Relaxed structures: TiNiGe

In TiNiGe, every Ti atom was replaced by Zr or Hf. Each began in the structure of TiNiGe, and the atoms and the lattice relaxed within its symmetry.

ZrNiGe (Pnma), held on the lattice of TiNiGe, relaxed in r2SCAN (VASP):
{"group": "Pnma", "cell": {"a": 6.231, "b": 3.725, "c": 7.097}, "sites": [["Ge", "4c", 0.2314, 0.75, 0.6141], ["Ni", "4c", 0.1431, 0.25, 0.4367], ["Zr", "4c", 0.0186, 0.25, 0.8113]]}

ZrNiGe (Pnma), held on the lattice of TiNiGe, relaxed in PBEsol (VASP):
{"group": "Pnma", "cell": {"a": 6.179, "b": 3.708, "c": 7.075}, "sites": [["Ge", "4c", 0.2316, 0.75, 0.6152], ["Ni", "4c", 0.1438, 0.25, 0.4371], ["Zr", "4c", 0.0197, 0.25, 0.812]]}
